Trigonal Cu2TeSe from first principles

Cu2TeSe was modelled from Cu2SSe (P3m1; itself made from CuS by substitution) by replacing S by Te.

How was it computed?
VASP relaxed the cell in LDA, with PBE PAW potentials (Cu, Se, Te), a 520 eV cutoff, Gaussian smearing of 0.1 eV. A copy was also relaxed with the machine-learned potential MACE-MPA-0.

Computing times, on virtual CPUs of a shared server
Method | k-points | One run
LDA (VASP) | 9×9×2 | 2.3 min on 4 CPUs
r2SCAN (VASP) | 9×9×2 | 32 min on 6 CPUs
MACE-MPA-0 | n/a | under 1 s on 1 CPU
One run is the wall time to compute the 12-atom cell from scratch, at fixed geometry with those k-points, plus any analysis of its bands, orbitals and charges, which differs between methods.

An atom moved by 0.8 Å as the cell relaxed, so its bonds may not be those that it was built with. The density of states is a broadened average over interpolated bands, and can be 20% or more from the value at the Fermi level itself.

Where are the atoms?
The crystal is trigonal (P3m1). Its primitive cell in extended XYZ format, in Å:
12
Lattice="-1.9761 -3.4227 0 3.9522 0 0 0 0 18.031" pbc="T T T"
Te 0 0 7.912
Te 0 -2.282 13.835
Te 1.976 -1.141 4.614
Cu 1.976 -1.141 7.096
Cu 0 -2.282 16.379
Cu 0 -2.282 11.269
Cu 1.976 -1.141 2.041
Cu 0 -2.282 3.5
Cu 1.976 -1.141 12.723
Se 0 0 16.903
Se 0 0 10.559
Se 0 0 1.355

What does the calculation predict?
Property | LDA | MACE-MPA-0
Formation energy (eV/atom) | −0.035 | −0.085
Volume per atom (Å³) | 20.33 | 22.32
Density of states within 0.4 eV of E_F (states/eV per atom) | 0.34 | n/a

It has no band gap in LDA, and the states at the Fermi level are mainly Cu d and Te p.

What is known of its stability?
At 0 K, MACE-MPA-0 finds a vibration that is very soft or unstable.